Relaxed structures: TaNbO5

In TaNbO5, one O atom in 20 (site 2 of 6) was replaced by H, N or P. All runs used one cell of 28 atoms, in which the atoms and the lattice relaxed.

H substituting for O (site 2 of 6) in TaNbO5 (P2/m), 1 in 20, spin-polarized, relaxed in PBEsol:
28
Lattice="-5.9668 3.6248 0.0979 5.9668 3.6248 -0.0979 0.2138 -3.6248 -11.8247" pbc="T T T"
O -1.121 0 -10.511
O 4.774 0 -10.363
Ta -0.599 -1.804 -10.089
Ta -0.599 1.804 -10.089
O 0.881 -1.737 -9.057
O 0.881 1.737 -9.057
O 3.882 1.931 -8.808
O -2.085 1.694 -8.71
Nb 2.442 1.848 -7.707
Nb -3.525 1.777 -7.609
O 2.023 0 -7.371
O 1.748 3.625 -7.427
O 3.274 1.961 -5.968
O -2.693 1.664 -5.87
H -1.604 0 -4.372
Nb 3.73 1.84 -4.151
Nb -2.237 1.785 -4.053
O -1.836 3.625 -4.14
O 2.227 1.999 -3.176
O -3.74 1.626 -3.078
O -0.636 1.601 -2.861
O -0.636 5.648 -2.861
Ta 0.78 1.765 -1.729
Ta 0.78 5.485 -1.729
O -4.421 3.625 -1.434
O 1.175 3.625 -1.433
O -0.044 1.66 -0.032
O -0.044 5.589 -0.032

N substituting for O (site 2 of 6) in TaNbO5 (P2/m), 1 in 20, spin-polarized, relaxed in PBEsol:
28
Lattice="-5.709 3.5709 0.0102 5.709 3.5709 -0.0102 0.0274 -3.5709 -12.0176" pbc="T T T"
O 0.028 -1.786 -12.011
O 0.028 1.786 -12.011
O -1.485 0 -10.616
O 4.247 0 -10.599
Ta -0.824 -1.779 -10.316
Ta -0.824 1.779 -10.316
O 0.625 -1.752 -9.223
O 0.625 1.752 -9.223
O -2.228 1.775 -8.796
O 3.481 1.796 -8.807
Nb -3.678 1.779 -7.734
Nb 2.031 1.791 -7.745
O 1.453 0 -7.388
O 1.39 3.571 -7.446
O -2.848 1.724 -5.991
O 2.861 1.847 -6.001
N -1.301 0 -4.685
O -1.312 3.571 -4.604
Nb -2.013 1.808 -4.284
Nb 3.696 1.763 -4.295
O -3.469 1.809 -3.18
O 2.24 1.762 -3.191
O -0.618 1.689 -2.791
O -0.618 5.452 -2.791
Ta 0.854 1.766 -1.728
Ta 0.854 5.376 -1.728
O 1.425 3.571 -1.426
O -4.208 3.571 -1.341

P substituting for O (site 2 of 6) in TaNbO5 (P2/m), 1 in 20, spin-polarized, relaxed in PBEsol:
28
Lattice="-5.6989 3.6246 -0.0367 5.6989 3.6246 0.0367 -0.068 -3.6246 -12.0996" pbc="T T T"
O -0.087 -1.925 -12.075
O -0.087 1.925 -12.075
O -1.401 0 -10.647
O 4.201 0 -10.46
Ta -0.838 -1.819 -10.337
Ta -0.838 1.819 -10.337
O 0.652 -1.813 -9.302
O 0.652 1.813 -9.302
O -2.203 1.717 -8.795
O 3.495 1.908 -8.759
Nb -3.705 1.788 -7.811
Nb 1.994 1.836 -7.774
O 1.498 0 -7.542
O 1.354 3.625 -7.484
O -2.981 1.77 -6.013
O 2.718 1.855 -5.976
P -0.711 0 -5.121
O -1.466 3.625 -4.603
Nb 3.57 1.752 -4.293
Nb -2.129 1.872 -4.33
O -3.57 1.662 -3.226
O 2.129 1.962 -3.189
O -0.785 1.755 -2.775
O -0.785 5.494 -2.775
Ta 0.718 1.801 -1.754
Ta 0.718 5.448 -1.754
O -4.33 3.625 -1.592
O 1.196 3.625 -1.393
